Relaxed structures: GeSb2Se2Te2

In GeSb2Se2Te2, one Se atom in 8 (6-fold site) was replaced by P, S or Cl. All runs used one cell of 28 atoms, in which the atoms and the lattice relaxed.

GeSb2Se2Te2 (R3m), relaxed in r2SCAN+rVV10 (our DFT code):
{"group": "R3m", "cell": {"a": 4.125, "c": 40.558}, "sites": [["Ge", "3a", 0, 0, 0.4277], ["Sb", "3a", 0, 0, 0.0054], ["Sb", "3a", 0, 0, 0.5708], ["Se", "3a", 0, 0, 0.7096], ["Se", "3a", 0, 0, 0.8676], ["Te", "3a", 0, 0, 0.13], ["Te", "3a", 0, 0, 0.2888]]}

GeSb2Se2Te2 (R3m), relaxed in optB88-vdW (CP2K):
{"group": "R3m", "cell": {"a": 4.222, "c": 40.793}, "sites": [["Ge", "3a", 0, 0, 0.5709], ["Sb", "3a", 0, 0, 0.4307], ["Sb", "3a", 0, 0, 0.9945], ["Se", "3a", 0, 0, 0.1342], ["Se", "3a", 0, 0, 0.2901], ["Te", "3a", 0, 0, 0.7116], ["Te", "3a", 0, 0, 0.868]]}

P substituting for Se (6-fold site) in GeSb2Se2Te2 (R3m), 1 in 8, relaxed in r2SCAN+rVV10 (our DFT code) (doubtful):
{"group": "R3m", "cell": {"a": 8.158, "c": 40.769}, "sites": [["Ge", "3a", 0, 0, 0.0726], ["Ge", "9b", 0.1692, 0.3384, 0.4063], ["P", "3a", 0, 0, 0.7895], ["Sb", "3a", 0, 0, 0.4998], ["Sb", "3a", 0, 0, 0.9347], ["Sb", "9b", 0.0008, 0.5004, 0.9272], ["Sb", "9b", 0.011, 0.5055, 0.4906], ["Se", "3a", 0, 0, 0.6319], ["Se", "9b", 0.1669, 0.3337, 0.9672], ["Se", "9b", 0.1681, 0.3363, 0.1227], ["Te", "3a", 0, 0, 0.2125], ["Te", "3a", 0, 0, 0.3715], ["Te", "9b", 0.0014, 0.5007, 0.3702], ["Te", "9b", 0.1692, 0.3385, 0.5449]]}

P substituting for Se (6-fold site) in GeSb2Se2Te2 (R3m), 1 in 8, relaxed in rVV10 (VASP):
{"group": "R3m", "cell": {"a": 8.394, "c": 40.718}, "sites": [["Ge", "3a", 0, 0, 0.4292], ["Ge", "9b", 0.0029, 0.5015, 0.429], ["P", "3a", 0, 0, 0.71], ["Sb", "3a", 0, 0, 0.0021], ["Sb", "3a", 0, 0, 0.5647], ["Sb", "9b", 0.1677, 0.3354, 0.9039], ["Sb", "9b", 0.1733, 0.3467, 0.3422], ["Se", "3a", 0, 0, 0.8655], ["Se", "9b", 0.0002, 0.5001, 0.8638], ["Se", "9b", 0.0031, 0.5015, 0.7111], ["Te", "3a", 0, 0, 0.1316], ["Te", "3a", 0, 0, 0.2863], ["Te", "9b", 0.003, 0.5015, 0.2879], ["Te", "9b", 0.1672, 0.3344, 0.4657]]}

S substituting for Se (6-fold site) in GeSb2Se2Te2 (R3m), 1 in 8, relaxed in r2SCAN+rVV10 (our DFT code) (doubtful):
{"group": "R3m", "cell": {"a": 8.235, "c": 40.473}, "sites": [["Ge", "3a", 0, 0, 0.072], ["Ge", "9b", 0.1669, 0.3338, 0.4062], ["S", "3a", 0, 0, 0.7938], ["Sb", "3a", 0, 0, 0.4921], ["Sb", "3a", 0, 0, 0.9273], ["Sb", "9b", 0.0021, 0.5011, 0.9296], ["Sb", "9b", 0.0066, 0.5033, 0.4946], ["Se", "3a", 0, 0, 0.6327], ["Se", "9b", 0.1671, 0.3341, 0.1231], ["Se", "9b", 0.1671, 0.3342, 0.9658], ["Te", "3a", 0, 0, 0.2102], ["Te", "3a", 0, 0, 0.3708], ["Te", "9b", 0.0004, 0.5002, 0.3701], ["Te", "9b", 0.0012, 0.5006, 0.2109]]}

S substituting for Se (6-fold site) in GeSb2Se2Te2 (R3m), 1 in 8, relaxed in rVV10 (VASP):
{"group": "R3m", "cell": {"a": 8.461, "c": 40.411}, "sites": [["Ge", "3a", 0, 0, 0.4298], ["Ge", "9b", 0.0007, 0.5004, 0.4289], ["S", "3a", 0, 0, 0.7072], ["Sb", "3a", 0, 0, 0.0071], ["Sb", "3a", 0, 0, 0.5697], ["Sb", "9b", 0.1674, 0.3349, 0.902], ["Sb", "9b", 0.17, 0.34, 0.3392], ["Se", "3a", 0, 0, 0.8649], ["Se", "9b", 0.0005, 0.5003, 0.7107], ["Se", "9b", 0.0007, 0.5003, 0.8648], ["Te", "3a", 0, 0, 0.1318], ["Te", "3a", 0, 0, 0.2895], ["Te", "9b", 0.1668, 0.3337, 0.6217], ["Te", "9b", 0.167, 0.334, 0.4659]]}

Cl substituting for Se (6-fold site) in GeSb2Se2Te2 (R3m), 1 in 8, relaxed in r2SCAN+rVV10 (our DFT code) (doubtful):
{"group": "R3m", "cell": {"a": 8.305, "c": 40.512}, "sites": [["Cl", "3a", 0, 0, 0.7103], ["Ge", "3a", 0, 0, 0.428], ["Ge", "9b", 0.1686, 0.3372, 0.7617], ["Sb", "3a", 0, 0, 0.01], ["Sb", "3a", 0, 0, 0.5762], ["Sb", "9b", 0.0005, 0.5003, 0.5673], ["Sb", "9b", 0.0058, 0.5029, 0.0034], ["Se", "3a", 0, 0, 0.8659], ["Se", "9b", 0.0017, 0.5009, 0.868], ["Se", "9b", 0.168, 0.3361, 0.0427], ["Te", "3a", 0, 0, 0.131], ["Te", "3a", 0, 0, 0.2923], ["Te", "9b", 0.0015, 0.5007, 0.13], ["Te", "9b", 0.1687, 0.3375, 0.6223]]}

Cl substituting for Se (6-fold site) in GeSb2Se2Te2 (R3m), 1 in 8, relaxed in rVV10 (VASP):
{"group": "R3m", "cell": {"a": 8.523, "c": 40.378}, "sites": [["Cl", "3a", 0, 0, 0.2116], ["Ge", "3a", 0, 0, 0.9297], ["Ge", "9b", 0.1683, 0.3365, 0.2631], ["Sb", "3a", 0, 0, 0.072], ["Sb", "3a", 0, 0, 0.5088], ["Sb", "9b", 0.0026, 0.5013, 0.0661], ["Sb", "9b", 0.0057, 0.5028, 0.5041], ["Se", "3a", 0, 0, 0.3632], ["Se", "9b", 0.1668, 0.3337, 0.6987], ["Se", "9b", 0.1678, 0.3356, 0.5435], ["Te", "3a", 0, 0, 0.6332], ["Te", "3a", 0, 0, 0.7921], ["Te", "9b", 0.0008, 0.5004, 0.6326], ["Te", "9b", 0.168, 0.336, 0.1218]]}

Cl substituting for Se (6-fold site) in GeSb2Se2Te2 (R3m), 1 in 8, relaxed in optB88-vdW (CP2K):
{"group": "R3m", "cell": {"a": 8.489, "c": 40.695}, "sites": [["Cl", "3a", 0, 0, 0.2885], ["Ge", "3a", 0, 0, 0.5704], ["Ge", "9b", 0.0032, 0.5016, 0.5705], ["Sb", "3a", 0, 0, 0.4262], ["Sb", "3a", 0, 0, 0.9902], ["Sb", "9b", 0.1674, 0.3348, 0.7675], ["Sb", "9b", 0.1693, 0.3386, 0.3297], ["Se", "3a", 0, 0, 0.1364], ["Se", "9b", 0.0006, 0.5003, 0.1341], ["Se", "9b", 0.0029, 0.5014, 0.2901], ["Te", "3a", 0, 0, 0.7075], ["Te", "3a", 0, 0, 0.8673], ["Te", "9b", 0.0036, 0.5018, 0.7114], ["Te", "9b", 0.1671, 0.3342, 0.2011]]}
